Relaxed structures from a DFT study of Cr on Ga's site in Ga2O3 (R-3c)

They can include metastable forms and reference structures, such as a clean host or a free molecule. Learned potentials proposed many of the starting structures, and made any amorphous part.

A periodic cell (CrGa75O114, charge +1, atomic moments summing to 1.8 μB), relaxed in r2SCAN:
190
Lattice="7.4783 10.0743 4.4812 12.4638 -1.4392 -4.4812 -4.9855 11.5135 -4.4812" pbc="T T T"
O 8.224 8.607 -7.817
O 5.832 10.169 -7.82
O 8.382 11.457 -7.819
Cr 7.482 10.074 -6.958
Ga 7.464 7.174 -6.422
Ga 4.975 11.536 -6.424
Ga 9.997 11.514 -6.425
O 9.211 4.457 -5.609
O 6.493 5.751 -5.601
O 11.478 5.762 -5.603
O 4.237 7.07 -5.606
O 9.203 7.082 -5.617
O 1.744 8.767 -5.604
O 6.735 8.781 -5.619
O 11.701 8.769 -5.606
O 4.024 10.078 -5.616
O 8.97 10.078 -5.62
O 1.747 11.383 -5.609
O 6.732 11.363 -5.619
O 11.715 11.383 -5.601
O 4.227 13.089 -5.601
O 9.209 13.065 -5.617
O 6.498 14.385 -5.605
O 11.478 14.384 -5.609
O 9.215 15.695 -5.604
Ga 7.478 4.312 -4.774
Ga 12.46 4.319 -4.779
Ga 0.003 8.639 -4.78
Ga 4.976 8.638 -4.773
Ga 9.975 8.627 -4.772
Ga 2.489 12.957 -4.775
Ga 7.486 12.96 -4.773
Ga 12.47 12.955 -4.775
Ga 9.974 17.268 -4.779
Ga 12.448 1.44 -4.196
Ga 4.983 5.756 -4.185
Ga 9.969 5.754 -4.189
Ga -2.482 10.09 -4.197
Ga 2.491 10.079 -4.189
Ga 12.466 10.073 -4.185
Ga 4.987 14.395 -4.185
Ga 9.976 14.393 -4.189
Ga 12.473 18.697 -4.195
Ga 7.478 10.075 -4.13
O 8.484 -0.014 -3.37
O 10.719 1.299 -3.359
O 8.235 3.006 -3.362
O 13.213 2.996 -3.363
O 5.966 4.319 -3.361
O 10.951 4.316 -3.365
O 3.249 5.63 -3.36
O 8.235 5.628 -3.365
O 13.217 5.624 -3.361
O 0.754 7.332 -3.361
O 5.747 7.334 -3.373
O 10.724 7.325 -3.364
O -1.52 8.65 -3.364
O 3.474 8.64 -3.365
O 8.458 8.631 -3.368
O 13.444 8.635 -3.36
O 0.756 9.948 -3.365
O 5.738 9.949 -3.367
O 10.718 9.946 -3.374
O 3.248 11.644 -3.364
O 8.239 11.644 -3.368
O 13.22 11.643 -3.361
O -1.742 11.659 -3.36
O 5.971 12.944 -3.374
O 0.978 12.954 -3.362
O 10.953 12.954 -3.365
O -1.76 14.25 -3.37
O 3.251 14.263 -3.361
O 8.238 14.26 -3.365
O 13.223 14.266 -3.362
O 5.744 15.961 -3.36
O 10.73 15.962 -3.365
O 15.713 15.991 -3.37
O 8.465 17.27 -3.361
O 13.461 17.269 -3.36
O 10.744 18.582 -3.363
Ga 4.989 2.88 -2.538
Ga 9.969 2.886 -2.535
Ga 14.949 2.879 -2.542
Ga -2.488 7.204 -2.541
Ga 2.491 7.198 -2.535
Ga 7.479 7.19 -2.532
Ga 12.464 7.195 -2.535
Ga 0.008 11.513 -2.535
Ga 4.98 11.518 -2.531
Ga 9.978 11.518 -2.532
Ga 14.955 11.516 -2.538
Ga 2.493 15.829 -2.538
Ga 7.481 15.832 -2.535
Ga 12.459 15.826 -2.535
Ga 9.976 20.143 -2.541
Ga 4.996 -0.002 -1.955
Ga 17.448 12.963 -1.955
Ga -0.007 17.264 -1.955
Ga 2.491 4.318 -1.943
Ga 7.478 4.318 -1.946
Ga 12.461 4.317 -1.948
Ga 0.001 8.639 -1.948
Ga 4.984 8.634 -1.941
Ga 9.974 8.635 -1.942
Ga 14.959 8.634 -1.943
Ga 2.493 12.954 -1.946
Ga 7.477 12.956 -1.942
Ga 12.465 12.953 -1.946
Ga 4.987 17.273 -1.943
Ga 9.974 17.269 -1.948
O 4.243 1.566 -1.125
O 1.506 2.866 -1.105
O 6.498 2.881 -1.12
O -0.76 4.185 -1.121
O 4.226 4.184 -1.118
O 9.216 4.19 -1.121
O 1.733 5.885 -1.12
O 6.721 5.888 -1.122
O 11.708 5.886 -1.12
O 16.699 5.884 -1.121
O 4.003 7.197 -1.121
O 8.991 7.197 -1.12
O 13.98 7.194 -1.12
O 1.736 8.506 -1.12
O 6.724 8.506 -1.124
O 11.71 8.504 -1.122
O 16.709 8.507 -1.105
O 4.23 10.204 -1.12
O 9.214 10.204 -1.124
O 14.207 10.203 -1.117
O 1.514 11.513 -1.121
O 6.498 11.513 -1.124
O 11.483 11.512 -1.123
O 16.466 11.527 -1.124
O 4.231 12.824 -1.122
O 9.215 12.823 -1.121
O 14.2 12.822 -1.12
O 1.739 14.521 -1.12
O 6.723 14.524 -1.122
O 11.706 14.521 -1.121
O 4.004 15.838 -1.117
O 8.992 15.833 -1.12
O 1.727 17.13 -1.125
O 6.723 17.146 -1.121
O 4.221 18.853 -1.104
O 6.498 20.155 -1.122
Ga 2.52 1.44 -0.319
Ga 4.983 5.756 -0.299
Ga 9.972 5.758 -0.293
Ga 2.494 10.074 -0.293
Ga 7.479 10.075 -0.295
Ga 12.467 10.073 -0.299
Ga 17.438 10.097 -0.318
Ga 4.986 14.396 -0.299
Ga 9.97 14.392 -0.293
Ga 2.479 18.686 -0.32
Ga 4.984 2.88 0.294
Ga 2.489 7.197 0.296
Ga 7.479 7.195 0.295
Ga 12.466 7.194 0.296
Ga 4.985 11.515 0.295
Ga 9.973 11.515 0.295
Ga 14.958 11.511 0.295
Ga 2.496 15.833 0.295
Ga 7.48 15.835 0.295
O 5.738 4.445 1.118
O 3.47 5.754 1.117
O 8.46 5.76 1.126
O 5.742 7.066 1.119
O 10.728 7.068 1.125
O 3.25 8.766 1.126
O 8.235 8.767 1.123
O 13.226 8.764 1.118
O 5.968 10.075 1.123
O 10.954 10.076 1.118
O 3.251 11.383 1.126
O 8.235 11.384 1.123
O 13.226 11.383 1.118
O 5.741 13.085 1.118
O 10.725 13.082 1.125
O 3.474 14.398 1.118
O 8.459 14.392 1.125
O 5.741 15.708 1.118
Ga 4.988 8.633 1.94
Ga 9.973 8.64 1.939
Ga 7.475 12.953 1.939
Ga 7.479 10.075 2.532
O 6.508 8.63 3.366
O 9.217 9.956 3.365
O 6.713 11.64 3.364

A periodic cell (CrGa75O114, atomic moments summing to 2.7 μB), relaxed in r2SCAN:
190
Lattice="7.4783 10.0743 4.4812 12.4638 -1.4392 -4.4812 -4.9855 11.5135 -4.4812" pbc="T T T"
O 8.231 8.51 -7.843
O 5.747 10.206 -7.843
O 8.458 11.508 -7.844
Cr 7.479 10.074 -6.931
Ga 7.481 7.194 -6.439
Ga 4.983 11.512 -6.439
Ga 9.971 11.516 -6.439
O 9.214 4.446 -5.603
O 6.501 5.758 -5.602
O 11.484 5.757 -5.601
O 4.23 7.067 -5.602
O 9.214 7.067 -5.601
O 1.737 8.763 -5.601
O 6.722 8.764 -5.599
O 11.707 8.764 -5.602
O 4.007 10.075 -5.6
O 8.991 10.074 -5.598
O 1.737 11.384 -5.603
O 6.722 11.385 -5.598
O 11.705 11.385 -5.602
O 4.23 13.078 -5.602
O 9.215 13.08 -5.601
O 6.498 14.391 -5.601
O 11.483 14.391 -5.602
O 9.214 15.701 -5.601
Ga 7.479 4.315 -4.777
Ga 12.462 4.313 -4.776
Ga -0.002 8.639 -4.776
Ga 4.979 8.634 -4.774
Ga 9.976 8.629 -4.774
Ga 2.492 12.953 -4.778
Ga 7.481 12.959 -4.775
Ga 12.466 12.953 -4.778
Ga 9.977 17.27 -4.776
Ga 12.466 1.43 -4.186
Ga 4.986 5.757 -4.188
Ga 9.971 5.753 -4.187
Ga -2.503 10.077 -4.186
Ga 2.489 10.076 -4.187
Ga 7.479 10.075 -4.158
Ga 12.463 10.075 -4.188
Ga 4.985 14.391 -4.188
Ga 9.974 14.394 -4.187
Ga 12.471 18.717 -4.186
O 8.456 -0.002 -3.362
O 10.728 1.312 -3.36
O 8.234 3.006 -3.361
O 13.219 3.005 -3.36
O 5.965 4.319 -3.362
O 10.95 4.317 -3.361
O 3.25 5.631 -3.361
O 8.235 5.628 -3.362
O 13.218 5.628 -3.361
O 0.757 7.328 -3.361
O 5.744 7.328 -3.363
O 10.725 7.324 -3.36
O -1.513 8.638 -3.361
O 3.473 8.638 -3.36
O 8.46 8.633 -3.36
O 13.441 8.635 -3.361
O 0.756 9.948 -3.36
O 5.739 9.946 -3.359
O 10.724 9.945 -3.362
O -1.736 11.642 -3.36
O 3.249 11.643 -3.362
O 8.236 11.646 -3.359
O 13.22 11.642 -3.362
O 0.98 12.955 -3.362
O 5.968 12.95 -3.363
O 10.952 12.953 -3.363
O -1.737 14.267 -3.362
O 3.25 14.264 -3.362
O 8.237 14.262 -3.36
O 13.222 14.263 -3.361
O 5.744 15.958 -3.361
O 10.729 15.96 -3.36
O 15.715 15.959 -3.362
O 8.46 17.269 -3.362
O 13.443 17.27 -3.36
O 10.731 18.581 -3.36
Ga 4.984 2.88 -2.534
Ga 9.97 2.878 -2.536
Ga 14.956 2.881 -2.537
Ga -2.491 7.196 -2.537
Ga 2.492 7.197 -2.532
Ga 7.479 7.192 -2.533
Ga 12.464 7.195 -2.533
Ga 0.001 11.515 -2.535
Ga 4.982 11.516 -2.533
Ga 9.975 11.516 -2.533
Ga 14.957 11.513 -2.534
Ga 2.494 15.832 -2.534
Ga 7.48 15.832 -2.533
Ga 12.464 15.83 -2.535
Ga 9.97 20.148 -2.537
Ga 4.984 0 -1.944
Ga 2.493 4.319 -1.947
Ga 7.478 4.316 -1.948
Ga 12.463 4.317 -1.948
Ga 0 8.635 -1.948
Ga 4.984 8.632 -1.941
Ga 9.974 8.635 -1.941
Ga 14.955 8.634 -1.947
Ga 2.492 12.953 -1.948
Ga 7.476 12.955 -1.941
Ga 12.465 12.952 -1.948
Ga 17.449 12.951 -1.944
Ga 0.001 17.27 -1.944
Ga 4.987 17.268 -1.947
Ga 9.972 17.269 -1.948
O 4.226 1.568 -1.119
O 1.514 2.88 -1.123
O 6.498 2.879 -1.12
O -0.757 4.186 -1.12
O 4.229 4.19 -1.121
O 9.215 4.188 -1.121
O 1.735 5.886 -1.12
O 6.721 5.884 -1.121
O 11.707 5.884 -1.12
O 16.696 5.885 -1.12
O 4.004 7.194 -1.118
O 8.992 7.195 -1.12
O 13.977 7.193 -1.12
O 1.736 8.507 -1.119
O 6.724 8.507 -1.122
O 11.71 8.505 -1.119
O 16.691 8.506 -1.123
O 4.229 10.202 -1.12
O 9.213 10.204 -1.123
O 14.199 10.202 -1.121
O 1.513 11.513 -1.12
O 6.498 11.511 -1.122
O 11.485 11.513 -1.12
O 16.47 11.51 -1.119
O 4.229 12.824 -1.121
O 9.214 12.824 -1.12
O 14.2 12.822 -1.12
O 1.738 14.52 -1.121
O 6.722 14.522 -1.119
O 11.707 14.52 -1.121
O 4.007 15.83 -1.12
O 8.992 15.831 -1.119
O 1.739 17.143 -1.119
O 6.723 17.142 -1.12
O 4.23 18.835 -1.124
O 6.497 20.15 -1.119
Ga 2.486 1.438 -0.294
Ga 4.985 5.755 -0.293
Ga 9.972 5.756 -0.293
Ga 2.493 10.074 -0.293
Ga 7.479 10.074 -0.29
Ga 12.466 10.074 -0.293
Ga 17.454 10.069 -0.294
Ga 4.986 14.393 -0.293
Ga 9.971 14.392 -0.293
Ga 2.496 18.716 -0.294
Ga 4.983 2.88 0.294
Ga 2.49 7.195 0.296
Ga 7.478 7.195 0.296
Ga 12.465 7.195 0.296
Ga 4.984 11.515 0.296
Ga 9.972 11.514 0.296
Ga 14.957 11.511 0.295
Ga 2.494 15.833 0.295
Ga 7.478 15.834 0.296
O 5.743 4.446 1.122
O 3.473 5.759 1.121
O 8.459 5.756 1.119
O 5.741 7.067 1.12
O 10.728 7.068 1.121
O 3.249 8.763 1.121
O 8.235 8.763 1.119
O 13.219 8.764 1.122
O 5.965 10.076 1.118
O 10.952 10.074 1.119
O 3.248 11.385 1.12
O 8.236 11.386 1.119
O 13.221 11.386 1.122
O 5.742 13.083 1.119
O 10.728 13.083 1.12
O 3.472 14.392 1.121
O 8.457 14.393 1.12
O 5.743 15.702 1.122
Ga 4.988 8.636 1.948
Ga 9.97 8.637 1.948
Ga 7.478 12.951 1.948
Ga 7.478 10.074 2.538
O 6.499 8.634 3.357
O 9.216 9.946 3.357
O 6.721 11.642 3.356

A periodic cell (CrGa75O114, charge +2, atomic moments summing to 0.9 μB), relaxed in r2SCAN:
190
Lattice="7.4783 10.0743 4.4812 12.4638 -1.4392 -4.4812 -4.9855 11.5135 -4.4812" pbc="T T T"
O 8.223 8.756 -7.783
O 5.889 10.173 -7.808
O 8.317 11.458 -7.752
Cr 7.51 10.059 -6.973
Ga 7.432 7.133 -6.372
Ga 4.973 11.55 -6.407
Ga 10.011 11.533 -6.414
O 9.202 4.476 -5.614
O 6.478 5.725 -5.589
O 11.466 5.779 -5.606
O 4.245 7.071 -5.612
O 9.187 7.113 -5.638
O 1.759 8.77 -5.606
O 6.741 8.782 -5.623
O 11.692 8.779 -5.613
O 4.035 10.081 -5.618
O 8.959 10.107 -5.623
O 6.73 11.336 -5.606
O 1.759 11.385 -5.611
O 11.72 11.388 -5.602
O 4.228 13.097 -5.595
O 9.201 13.07 -5.62
O 6.499 14.384 -5.606
O 11.472 14.378 -5.615
O 9.215 15.698 -5.606
Ga 7.478 4.299 -4.761
Ga 12.455 4.334 -4.782
Ga 0.025 8.633 -4.785
Ga 4.972 8.64 -4.766
Ga 9.971 8.636 -4.761
Ga 2.49 12.961 -4.771
Ga 7.485 12.96 -4.764
Ga 12.473 12.959 -4.773
Ga 9.978 17.27 -4.784
Ga -2.416 10.103 -4.254
Ga 12.433 1.461 -4.216
Ga 4.976 5.754 -4.176
Ga 9.969 5.754 -4.185
Ga 2.492 10.084 -4.186
Ga 12.468 10.076 -4.182
Ga 4.989 14.399 -4.181
Ga 9.976 14.398 -4.19
Ga 12.48 18.695 -4.198
Ga 7.47 10.08 -4.113
O 8.504 -0.018 -3.37
O 10.72 1.298 -3.352
O 8.237 3.005 -3.36
O 13.209 2.997 -3.366
O 5.968 4.322 -3.354
O 10.95 4.317 -3.366
O 3.243 5.635 -3.358
O 8.234 5.633 -3.368
O 13.214 5.625 -3.363
O 0.746 7.338 -3.36
O 5.749 7.335 -3.377
O 10.719 7.33 -3.368
O 3.473 8.642 -3.365
O 8.456 8.635 -3.368
O 13.442 8.636 -3.36
O -1.527 8.665 -3.37
O 5.732 9.949 -3.359
O 0.749 9.954 -3.37
O 10.714 9.952 -3.378
O 3.247 11.648 -3.362
O 8.24 11.649 -3.363
O 13.218 11.647 -3.359
O -1.754 11.671 -3.368
O 5.971 12.943 -3.374
O 0.975 12.959 -3.363
O 10.954 12.959 -3.368
O -1.774 14.243 -3.378
O 3.253 14.264 -3.358
O 8.24 14.263 -3.364
O 13.226 14.272 -3.362
O 5.747 15.965 -3.358
O 10.737 15.967 -3.37
O 15.705 16.03 -3.374
O 8.474 17.275 -3.361
O 13.494 17.283 -3.353
O 10.758 18.583 -3.363
Ga 4.993 2.883 -2.542
Ga 9.969 2.891 -2.531
Ga 14.941 2.884 -2.544
Ga -2.49 7.218 -2.544
Ga 2.486 7.205 -2.534
Ga 7.478 7.192 -2.527
Ga 12.463 7.196 -2.536
Ga 0.009 11.519 -2.533
Ga 4.976 11.522 -2.524
Ga 9.979 11.525 -2.53
Ga 14.953 11.518 -2.538
Ga 2.493 15.825 -2.543
Ga 7.487 15.836 -2.536
Ga 12.454 15.823 -2.534
Ga 9.987 20.142 -2.542
Ga 5.017 -0.003 -1.973
Ga 17.445 12.978 -1.958
Ga -0.023 17.258 -1.969
Ga 2.488 4.323 -1.945
Ga 7.48 4.32 -1.939
Ga 12.459 4.321 -1.945
Ga 0.002 8.65 -1.946
Ga 4.983 8.637 -1.937
Ga 9.975 8.639 -1.937
Ga 14.965 8.633 -1.943
Ga 2.492 12.954 -1.942
Ga 7.476 12.96 -1.938
Ga 12.465 12.956 -1.943
Ga 4.991 17.277 -1.945
Ga 9.979 17.266 -1.948
O 4.267 1.565 -1.135
O 1.503 2.863 -1.094
O 6.501 2.884 -1.119
O -0.762 4.196 -1.127
O 4.22 4.181 -1.115
O 9.217 4.195 -1.119
O 1.728 5.889 -1.121
O 6.721 5.891 -1.121
O 11.709 5.891 -1.119
O 16.712 5.886 -1.119
O 4.002 7.199 -1.121
O 8.991 7.201 -1.117
O 13.986 7.196 -1.121
O 1.735 8.512 -1.119
O 6.724 8.511 -1.12
O 11.711 8.507 -1.123
O 16.727 8.506 -1.095
O 4.231 10.207 -1.114
O 9.214 10.206 -1.122
O 14.218 10.201 -1.116
O 1.511 11.514 -1.12
O 6.498 11.516 -1.119
O 11.486 11.513 -1.124
O 16.467 11.539 -1.125
O 4.23 12.829 -1.12
O 9.213 12.825 -1.118
O 14.199 12.82 -1.12
O 1.741 14.521 -1.119
O 6.722 14.53 -1.121
O 11.702 14.521 -1.119
O 8.991 15.836 -1.118
O 4 15.852 -1.109
O 1.71 17.108 -1.135
O 6.724 17.152 -1.121
O 4.216 18.873 -1.088
O 6.514 20.151 -1.141
Ga 2.461 18.639 -0.366
Ga 2.557 1.457 -0.349
Ga 4.98 5.757 -0.306
Ga 9.973 5.76 -0.293
Ga 2.493 10.079 -0.29
Ga 7.48 10.079 -0.296
Ga 12.475 10.075 -0.308
Ga 17.439 10.112 -0.325
Ga 4.985 14.402 -0.301
Ga 9.969 14.394 -0.292
Ga 4.99 2.888 0.293
Ga 2.486 7.2 0.293
Ga 7.478 7.197 0.292
Ga 12.473 7.194 0.293
Ga 4.985 11.518 0.297
Ga 9.975 11.519 0.289
Ga 14.964 11.508 0.295
Ga 2.497 15.829 0.298
Ga 7.478 15.838 0.295
O 5.737 4.45 1.114
O 3.467 5.756 1.114
O 8.459 5.768 1.137
O 5.745 7.068 1.125
O 10.73 7.068 1.126
O 3.249 8.767 1.129
O 8.237 8.769 1.131
O 13.236 8.764 1.112
O 5.97 10.075 1.133
O 10.959 10.082 1.118
O 3.254 11.385 1.132
O 8.238 11.387 1.127
O 13.231 11.383 1.114
O 5.736 13.091 1.118
O 10.724 13.083 1.131
O 3.474 14.404 1.123
O 8.458 14.394 1.127
O 5.737 15.72 1.116
Ga 4.986 8.633 1.936
Ga 9.982 8.644 1.911
Ga 7.469 12.958 1.928
Ga 7.481 10.083 2.528
O 6.534 8.633 3.394
O 9.218 9.972 3.384
O 6.717 11.645 3.367

A periodic cell (CrGa31O48, charge +3), relaxed in HSE06:
80
Lattice="-4.9855 -8.6352 0 -9.971 0 0 -4.9855 -2.8784 -8.9624" pbc="T T T"
Ga -14.954 -8.635 -8.65
Ga -10.049 -8.573 -8.735
Ga -7.492 -4.42 -8.735
Ga -12.366 -4.282 -8.734
O -13.913 -10.087 -7.851
O -16.729 -8.808 -7.85
O -9.234 -7.086 -7.857
O -14.218 -7.006 -7.85
O -11.486 -5.731 -7.858
O -9.185 -4.455 -7.856
O -11.731 -8.794 -7.837
O -6.455 -5.765 -7.839
O -11.72 -2.709 -7.837
O -9.227 -10.22 -7.721
O -14.203 -4.168 -7.718
O -6.469 -2.881 -7.724
Ga -12.463 -7.159 -7.025
Ga -7.508 -7.216 -7.026
Ga -9.935 -2.897 -7.026
Cr -4.981 -2.878 -7.019
Ga -17.347 -10.084 -6.353
Ga -12.503 -9.986 -6.354
Ga -15.01 -5.84 -6.353
Ga -9.969 -5.758 -6.416
O -10.735 -10.26 -5.612
O -15.646 -10.212 -5.591
O -8.25 -8.551 -5.643
O -13.248 -8.453 -5.591
O -15.97 -7.251 -5.59
O -10.96 -7.201 -5.618
O -13.244 -5.855 -5.641
O -8.223 -5.898 -5.62
O -10.724 -4.179 -5.62
O -5.688 -4.173 -5.614
O -8.41 -2.875 -5.645
O -13.482 -2.845 -5.616
Ga -9.962 -8.632 -4.788
Ga -12.462 -4.327 -4.788
Ga -7.482 -4.316 -4.789
Ga -14.954 -8.637 -4.722
Ga -12.46 -7.198 -4.183
Ga -7.476 -7.194 -4.182
Ga -9.972 -2.881 -4.183
Ga -4.985 -2.88 -4.118
O -11.472 -8.642 -3.387
O -9.198 -7.334 -3.37
O -11.72 -5.636 -3.368
O -6.721 -5.616 -3.387
O -8.988 -4.301 -3.37
O -4.004 -4.33 -3.359
O -11.713 -3.014 -3.385
O -6.729 -3.002 -3.357
O -4.216 -1.307 -3.357
O -6.497 -8.637 -3.34
O -14.197 -7.323 -3.339
O -9.212 -1.31 -3.34
Ga -9.969 -5.758 -2.578
Ga -5.004 -5.764 -2.568
Ga -2.474 -1.455 -2.568
Ga -7.473 -1.419 -2.567
Ga -9.923 -8.651 -1.965
Ga -12.496 -4.353 -1.965
Ga -7.488 -4.272 -1.965
Ga -14.955 -8.637 -1.922
O -8.181 -8.772 -1.07
O -13.214 -8.732 -1.076
O -10.652 -7.083 -1.137
O -5.773 -7.085 -1.076
O -13.472 -5.802 -1.069
O -8.482 -5.688 -1.135
O -10.772 -4.507 -1.136
O -5.755 -4.439 -1.145
O -3.25 -2.772 -1.144
O -8.255 -2.703 -1.071
O -10.921 -1.46 -1.076
O -5.947 -1.433 -1.143
Ga -12.353 -7.182 -0.385
Ga -7.544 -7.112 -0.385
Ga -10.011 -2.981 -0.386
Ga -4.983 -2.881 -0.307

A periodic cell (CrGa31O48, charge +1, net moment 2 μB), relaxed in HSE06:
80
Lattice="-4.9855 -8.6352 0 -9.971 0 0 -4.9855 -2.8784 -8.9624" pbc="T T T"
Ga -14.953 -8.636 -8.667
Ga -9.983 -8.639 -8.673
Ga -12.454 -4.304 -8.673
Ga -7.467 -4.329 -8.672
O -16.705 -8.777 -7.851
O -14.204 -7.042 -7.851
O -13.951 -10.081 -7.85
O -9.068 -10.139 -7.814
O -11.715 -8.771 -7.841
O -9.221 -7.076 -7.845
O -6.483 -5.762 -7.842
O -11.486 -5.746 -7.846
O -9.198 -4.448 -7.845
O -14.211 -4.342 -7.81
O -6.622 -2.784 -7.814
O -11.706 -2.735 -7.841
Ga -12.461 -7.184 -7.022
Ga -7.487 -7.202 -7.022
Ga -9.958 -2.886 -7.022
Cr -4.981 -2.882 -6.959
Ga -17.421 -10.074 -6.424
Ga -12.474 -10.053 -6.422
Ga -14.97 -5.782 -6.42
Ga -9.969 -5.758 -6.428
O -15.698 -10.209 -5.605
O -10.713 -10.232 -5.622
O -13.224 -8.498 -5.605
O -8.238 -8.524 -5.616
O -15.943 -7.209 -5.604
O -10.951 -7.2 -5.607
O -13.229 -5.877 -5.617
O -8.229 -5.89 -5.608
O -10.729 -4.188 -5.608
O -5.724 -4.169 -5.621
O -13.47 -2.876 -5.624
O -8.44 -2.877 -5.617
Ga -14.954 -8.638 -4.768
Ga -9.961 -8.631 -4.779
Ga -12.461 -4.329 -4.778
Ga -7.486 -4.317 -4.778
Ga -12.462 -7.202 -4.187
Ga -7.472 -7.195 -4.186
Ga -9.972 -2.877 -4.187
Ga -4.985 -2.88 -4.122
O -11.472 -8.644 -3.379
O -6.496 -8.637 -3.36
O -14.197 -7.324 -3.36
O -9.204 -7.328 -3.362
O -11.713 -5.632 -3.362
O -6.719 -5.616 -3.377
O -8.99 -4.31 -3.361
O -4.006 -4.327 -3.362
O -11.715 -3.011 -3.377
O -6.726 -3.003 -3.36
O -9.213 -1.31 -3.36
O -4.218 -1.309 -3.361
Ga -9.969 -5.759 -2.548
Ga -4.994 -5.766 -2.539
Ga -7.478 -1.428 -2.538
Ga -2.478 -1.446 -2.538
Ga -14.954 -8.637 -1.941
Ga -9.956 -8.64 -1.945
Ga -12.471 -4.329 -1.944
Ga -7.48 -4.306 -1.943
O -13.212 -8.757 -1.121
O -8.215 -8.768 -1.103
O -10.711 -7.073 -1.125
O -5.752 -7.071 -1.122
O -13.451 -5.773 -1.102
O -8.462 -5.744 -1.124
O -10.736 -4.464 -1.126
O -5.742 -4.45 -1.124
O -3.245 -2.756 -1.124
O -8.242 -2.737 -1.101
O -10.942 -1.451 -1.119
O -5.961 -1.438 -1.124
Ga -12.437 -7.199 -0.318
Ga -7.486 -7.176 -0.317
Ga -9.985 -2.903 -0.319
Ga -4.983 -2.88 -0.297

A periodic cell (CrGa31O48, net moment 3 μB), relaxed in HSE06:
80
Lattice="-4.9855 -8.6352 0 -9.971 0 0 -4.9855 -2.8784 -8.9624" pbc="T T T"
Ga -14.954 -8.636 -8.671
Ga -9.964 -8.645 -8.663
Ga -12.471 -4.319 -8.663
Ga -7.471 -4.31 -8.663
O -13.978 -10.075 -7.847
O -8.988 -10.08 -7.847
O -16.687 -8.759 -7.847
O -11.703 -8.761 -7.844
O -14.197 -7.07 -7.846
O -9.214 -7.067 -7.843
O -11.482 -5.757 -7.845
O -6.498 -5.758 -7.845
O -14.2 -4.445 -7.846
O -9.209 -4.446 -7.843
O -11.705 -2.751 -7.844
O -6.716 -2.746 -7.846
Ga -12.461 -7.196 -7.021
Ga -7.477 -7.197 -7.021
Ga -9.968 -2.881 -7.021
Cr -4.983 -2.881 -6.929
Ga -17.445 -10.072 -6.441
Ga -12.466 -10.076 -6.44
Ga -14.952 -5.762 -6.44
Ga -9.969 -5.758 -6.431
O -15.712 -10.207 -5.606
O -10.726 -10.205 -5.603
O -13.218 -8.511 -5.605
O -8.234 -8.511 -5.605
O -15.933 -7.196 -5.604
O -10.948 -7.197 -5.602
O -13.218 -5.887 -5.605
O -8.232 -5.889 -5.604
O -10.727 -4.193 -5.604
O -5.74 -4.191 -5.603
O -13.441 -2.88 -5.603
O -8.454 -2.88 -5.604
Ga -14.954 -8.637 -4.78
Ga -9.967 -8.631 -4.777
Ga -12.458 -4.324 -4.776
Ga -7.482 -4.32 -4.776
Ga -12.462 -7.2 -4.187
Ga -7.473 -7.196 -4.187
Ga -9.97 -2.877 -4.187
Ga -4.983 -2.879 -4.155
O -11.479 -8.638 -3.366
O -6.496 -8.636 -3.364
O -14.196 -7.324 -3.363
O -9.21 -7.324 -3.363
O -11.706 -5.628 -3.363
O -6.72 -5.625 -3.366
O -8.99 -4.318 -3.364
O -4.003 -4.322 -3.363
O -11.706 -3.008 -3.365
O -6.721 -3.006 -3.363
O -9.214 -1.31 -3.364
O -4.224 -1.309 -3.362
Ga -9.969 -5.758 -2.538
Ga -4.984 -5.761 -2.535
Ga -7.478 -1.439 -2.534
Ga -2.487 -1.44 -2.534
Ga -14.954 -8.637 -1.942
Ga -9.97 -8.636 -1.943
Ga -12.46 -4.318 -1.942
Ga -7.476 -4.321 -1.942
O -13.215 -8.768 -1.127
O -8.234 -8.767 -1.125
O -10.731 -7.07 -1.123
O -5.742 -7.068 -1.127
O -13.441 -5.757 -1.124
O -8.455 -5.763 -1.123
O -10.722 -4.447 -1.124
O -5.738 -4.45 -1.123
O -8.233 -2.754 -1.125
O -3.248 -2.752 -1.122
O -10.95 -1.443 -1.126
O -5.963 -1.441 -1.122
Ga -12.467 -7.198 -0.296
Ga -7.473 -7.202 -0.296
Ga -9.966 -2.876 -0.296
Ga -4.984 -2.88 -0.298
